Orthorhombic PbSi2Ge3 from first principles

This crystal was built from PbSi2Ge3 (I-4m2; itself made from SiGe by substitution) by rearranging the Si and Pb atoms into a pattern of space group C222.

How was it computed?
We optimised the atoms and lattice with plane-wave PBE in Quantum ESPRESSO, keeping the symmetry. For comparison we relaxed it with the machine-learned potential MACE-MPA-0.

Computing times, on virtual CPUs of a shared server
Method | k-points | One run
PBE (Quantum ESPRESSO) | 5×5×5 | 2.9 min on 8 CPUs
MACE-MPA-0 | n/a | under 1 s on 1 CPU
One run is the wall time to compute the 12-atom cell from scratch, at fixed geometry with those k-points, plus any analysis of its bands, orbitals and charges, which differs between methods.

The density of states is a broadened average over interpolated bands, and can be 20% or more from the value at the Fermi level itself.

Where are the atoms?
data_PbSi2Ge3
_symmetry_space_group_name_H-M 'C222'
_symmetry_Int_Tables_number 21
_cell_length_a 5.842
_cell_length_b 17.544
_cell_length_c 5.896
_cell_angle_alpha 90
_cell_angle_beta 90
_cell_angle_gamma 90
loop_
_atom_site_label
_atom_site_fract_x
_atom_site_fract_y
_atom_site_fract_z
Si1 0 0.161 0
Pb1 0 0.3322 0.5
Ge1 0.25 0.25 0.2032
Ge2 0.234 0.0771 0.7583
Si2 0 0.5 0
Si3 0 0 0.5

What does the calculation predict?
Method | Formation energy (eV/atom) | Volume per atom (Å³) | Bulk modulus (GPa) | Density of states within 0.4 eV of E_F (states/eV per atom)
PBE | 0.175 | 25.18 | n/a | 0.09
MACE-MPA-0 | 0.169 | 24.49 | 54 | n/a

It has no band gap in PBE.

What is known of its stability?
At 0 K, MACE-MPA-0 finds no imaginary vibration in a supercell of 48 atoms. In PBE another ordering, of space group C2221, lies 18 meV/atom lower.